Relaxed structures: Cu2InGaS4

One point defect at a time was put into Cu2InGaS4: In-on-Cu antisite (site 1 of 2); In vacancy; S interstitial. The perfect cell has 32 atoms. Its lattice was held, and the atoms relaxed.

A neutral In-on-Cu antisite (site 1 of 2) in Cu2InGaS4 (I-4), 32-atom cell, relaxed in PBE (VASP):
{"group": "I-4", "cell": {"a": 7.737, "c": 21.909}, "sites": [["Cu", "2a", 0, 0, 0], ["Cu", "2b", 0, 0, 0.5], ["Cu", "2c", 0, 0.5, 0.25], ["Cu", "8g", 0.2423, 0.2515, 0.3774], ["Ga", "8g", 0.2396, 0.7417, 0.3797], ["In", "2d", 0, 0.5, 0.75], ["In", "4e", 0, 0, 0.2561], ["In", "4f", 0, 0.5, 0.5045], ["S", "8g", 0.0002, 0.2764, 0.3175], ["S", "8g", 0.0004, 0.7592, 0.8244], ["S", "8g", 0.0012, 0.2294, 0.5663], ["S", "8g", 0.0045, 0.7619, 0.0616]]}

A neutral In vacancy in Cu2InGaS4 (I-4), 32-atom cell, relaxed in PBE (VASP):
{"group": "I-4", "cell": {"a": 7.737, "c": 21.909}, "sites": [["Cu", "4e", 0, 0, 0.2429], ["Cu", "4f", 0, 0.5, 0.0001], ["Cu", "8g", 0.2405, 0.7514, 0.8731], ["Ga", "8g", 0.2374, 0.2491, 0.8708], ["In", "2a", 0, 0, 0], ["In", "2b", 0, 0, 0.5], ["In", "2c", 0, 0.5, 0.25], ["S", "8g", 0.0001, 0.2658, 0.0663], ["S", "8g", 0.0012, 0.7344, 0.5663], ["S", "8g", 0.0019, 0.2334, 0.3154], ["S", "8g", 0.0043, 0.754, 0.8123]]}

A neutral S interstitial in Cu2InGaS4 (I-4), 32-atom cell, relaxed in PBE (VASP):
33
Lattice="5.4709 -5.4709 0 -5.4709 -5.4709 0 0 5.4709 -10.9545" pbc="T T T"
Ga -2.629 -2.657 -10.75
Cu -0.008 -0.034 -10.798
S 4.265 -1.527 -9.805
S 1.324 -4.065 -9.622
S 1.349 1.435 -9.612
S -1.212 -1.449 -9.422
In 2.88 -0.085 -8.366
Cu -0.002 2.738 -8.284
Cu 0.119 -2.806 -8.132
In -2.731 0.017 -8.111
S 1.513 -1.496 -6.88
S -1.24 -4.141 -6.845
S -4.256 -1.459 -6.812
S -1.232 1.505 -6.804
Cu -2.931 -2.972 -5.702
Ga 0.162 -0.005 -5.74
Ga -0.005 -5.514 -5.433
Cu 2.794 -2.78 -5.425
S -1.161 -1.697 -4.97
S -4.008 -4.286 -4.198
S -1.413 -6.814 -4.134
S 1.465 -4.207 -4.146
S -1.159 -0.94 -3.039
In -0.016 -8.341 -2.731
Cu -2.712 -5.541 -2.746
Cu 2.409 -5.317 -2.402
In 0.192 -2.935 -2.386
S 1.301 -6.872 -1.173
S -1.471 -4.346 -1.211
S 1.613 -1.297 -1.156
S 3.988 -4.123 -1.132
Cu -5.396 -5.448 -0.028
Ga -2.735 -2.811 -0.016
